Gd2AuAs4 (P-4m2)

Gd2AuAs4 was built from Gd2AuBi4 (P-4m2; itself made from Dy2NiSb4 by substitution) by replacing Bi by As.

Method
Structure relaxed by PBEsol in the program VASP. Relaxed separately: the machine-learned potential SevenNet-0.

Computing times, on virtual CPUs of a shared server
Method | k-points | One run
PBEsol (VASP) | 9×9×4 | 5.4 min on 12 CPUs
SevenNet-0 | n/a | under 1 s on 1 CPU
One run is the wall time to compute the 7-atom cell from scratch, at fixed geometry with those k-points, plus any analysis of its bands, orbitals and charges, which differs between methods.

A machine-learned potential finds that this structure, once disturbed, distorts and gains at least 7 meV per atom. The density of states is a broadened average over interpolated bands, and can be 20% or more from the value at the Fermi level itself. PBEsol: Without U the 4f levels lie too near the Fermi level. The spins were started parallel, and another order may lie lower.

Structure
The crystal is tetragonal (P-4m2). Its primitive cell in fractional coordinates:
a, b, c = 3.952, 3.952, 9.588 Å; α, β, γ = 90°, 90°, 90°
Gd 0.5 0 0.2589
Gd 0 0.5 0.7411
Au 0.5 0.5 0
As 0.5 0.5 0.5
As 0 0 0.5
As 0.5 0 0.8321
As 0 0.5 0.1679

Properties
Property | PBEsol | SevenNet-0
Formation energy (eV/atom) | −0.868 | −0.886
Spin moment per atom (μB) | 1.96 | n/a
Volume per atom (Å³) | 21.39 | 22.26
Density of states at E_F (states/eV per atom) | 0.48 | n/a

It has no band gap in PBEsol.

Stability
At 0 K, SevenNet-0 finds it unstable, with imaginary vibration at the zone centre (down to 59i cm⁻¹).